Relaxed structures: HfZrPd4In2

One point defect at a time was put into HfZrPd4In2: Zr vacancy; In-on-Pd antisite (next to 3 Hf, 3 In, 4 Pd and 1 Zr). The perfect cell has 32 atoms. Its lattice was held, and the atoms relaxed.

A neutral Zr vacancy in HfZrPd4In2 (P-6m2), 32-atom cell, relaxed in r2SCAN:
{"group": "P-6m2", "cell": {"a": 8.969, "c": 8.474}, "sites": [["Hf", "1e", "2/3", "1/3", 0], ["Hf", "3j", 0.1703, 0.3405, 0], ["In", "2g", 0, 0, 0.2377], ["In", "6n", 0.0058, 0.5029, 0.265], ["Pd", "2h", "1/3", "2/3", 0.1602], ["Pd", "2i", "2/3", "1/3", 0.3371], ["Pd", "6n", 0.1614, 0.3227, 0.3355], ["Pd", "6n", 0.3388, 0.1694, 0.1594], ["Zr", "3k", 0.3294, 0.1647, 0.5]]}

A neutral Zr vacancy in HfZrPd4In2 (P-6m2), 32-atom cell, relaxed in PBEsol:
{"group": "P-6m2", "cell": {"a": 8.926, "c": 8.386}, "sites": [["Hf", "1c", "1/3", "2/3", 0], ["Hf", "3j", 0.3237, 0.1619, 0], ["In", "2i", "2/3", "1/3", 0.2311], ["In", "6n", 0.1638, 0.3276, 0.2687], ["Pd", "2g", 0, 0, 0.1614], ["Pd", "2h", "1/3", "2/3", 0.3371], ["Pd", "6n", 0.0061, 0.5031, 0.1601], ["Pd", "6n", 0.3447, 0.1724, 0.3354], ["Zr", "3k", 0.5033, 0.0065, 0.5]]}

A neutral In-on-Pd antisite (next to 3 Hf, 3 In, 4 Pd and 1 Zr) in HfZrPd4In2 (P-6m2), 32-atom cell, relaxed in r2SCAN:
{"group": "P3m1", "cell": {"a": 8.969, "c": 8.474}, "sites": [["Hf", "1c", "2/3", "1/3", 0.002], ["Hf", "3d", 0.151, 0.302, 0.9924], ["In", "1a", 0, 0, 0.272], ["In", "1a", 0, 0, 0.7229], ["In", "1b", "1/3", "2/3", 0.1512], ["In", "3d", 0.0022, 0.5011, 0.7545], ["In", "3d", 0.5045, 0.009, 0.2608], ["Pd", "1b", "1/3", "2/3", 0.8469], ["Pd", "1c", "2/3", "1/3", 0.3447], ["Pd", "1c", "2/3", "1/3", 0.6687], ["Pd", "3d", 0.1682, 0.3364, 0.6586], ["Pd", "3d", 0.1693, 0.3385, 0.3306], ["Pd", "3d", 0.3309, 0.1655, 0.8371], ["Pd", "3d", 0.3321, 0.166, 0.1589], ["Zr", "1b", "1/3", "2/3", 0.5109], ["Zr", "3d", 0.3399, 0.17, 0.5007]]}

A neutral In-on-Pd antisite (next to 3 Hf, 3 In, 4 Pd and 1 Zr) in HfZrPd4In2 (P-6m2), 32-atom cell, relaxed in PBEsol:
{"group": "P3m1", "cell": {"a": 8.926, "c": 8.386}, "sites": [["Hf", "1c", "2/3", "1/3", 0.9974], ["Hf", "3d", 0.1511, 0.3022, 0.0073], ["In", "1a", 0, 0, 0.2792], ["In", "1a", 0, 0, 0.7264], ["In", "1b", "1/3", "2/3", 0.8493], ["In", "3d", 0.0021, 0.5011, 0.2459], ["In", "3d", 0.5042, 0.0083, 0.738], ["Pd", "1b", "1/3", "2/3", 0.1551], ["Pd", "1c", "2/3", "1/3", 0.3312], ["Pd", "1c", "2/3", "1/3", 0.6556], ["Pd", "3d", 0.1683, 0.3366, 0.3413], ["Pd", "3d", 0.169, 0.338, 0.6693], ["Pd", "3d", 0.3309, 0.1655, 0.1635], ["Pd", "3d", 0.3322, 0.1661, 0.8405], ["Zr", "1b", "1/3", "2/3", 0.4903], ["Zr", "3d", 0.3402, 0.1701, 0.4994]]}
